Ta4VCr2N7 (C2/m)

Ta4VCr2N7 was derived from Nb4VCr2N7 (C2/m; itself made from NbN by substitution) by replacing Nb by Ta.

Structure relaxed by PBEsol in a DFT program. Also run on that structure: the hybrid HSE06 and r2SCAN. Relaxed separately: the machine-learned potential MACE-MPA-0.

Computing times, on virtual CPUs of a shared Intel Xeon (Granite Rapids) server
Method | k-points | One run
PBEsol | 8×8×5 | 1.9 min on 8 CPUs
r2SCAN | 8×8×5 | 2 min on 6 CPUs
HSE06 | 5×5×3 | 3.3 min on 16 CPUs
MACE-MPA-0 | n/a | under 1 s on 1 CPU
One run is the wall time to compute the 14-atom cell from scratch, at fixed geometry with those k-points, plus any analysis of its bands, orbitals and charges, which differs between methods.

A machine-learned potential finds that this structure, once disturbed, distorts and gains at least 14 meV per atom. The density of states is a broadened average over interpolated bands, and can be 20% or more from the value at the Fermi level itself. Bulk Ta4VCr2N7 was computed with parallel spins. At its relaxed geometry under PBEsol, the lower of two antiparallel starts ends within 15 meV per magnetic atom, so the true order is left open.

data_Ta4VCr2N7
_symmetry_space_group_name_H-M 'C2/m'
_symmetry_Int_Tables_number 12
_cell_length_a 9.549
_cell_length_b 4.258
_cell_length_c 6.769
_cell_angle_alpha 90
_cell_angle_beta 98.17
_cell_angle_gamma 90
loop_
_atom_site_label
_atom_site_fract_x
_atom_site_fract_y
_atom_site_fract_z
N1 0.1405 0 0.4484
N2 0.4233 0 0.2782
N3 0.7218 0 0.143
N4 0 0 0
V1 0 0.5 0
Cr1 0.0548 0 0.7193
Ta1 0.3659 0 0.5804
Ta2 0.2069 0 0.1457

Formation energy (eV/atom): MACE-MPA-0 gives −0.852
Spin moment per atom (μB): HSE06 gives 0.46, r2SCAN gives 0.46
Volume per atom (Å³): MACE-MPA-0 gives 9.90
Bulk modulus (GPa): MACE-MPA-0 gives 230
Density of states within 0.4 eV of E_F (states/eV per atom): r2SCAN gives 0.36

At 0 K, MACE-MPA-0 finds it unstable, with imaginary vibration at the zone centre (down to 94i cm⁻¹).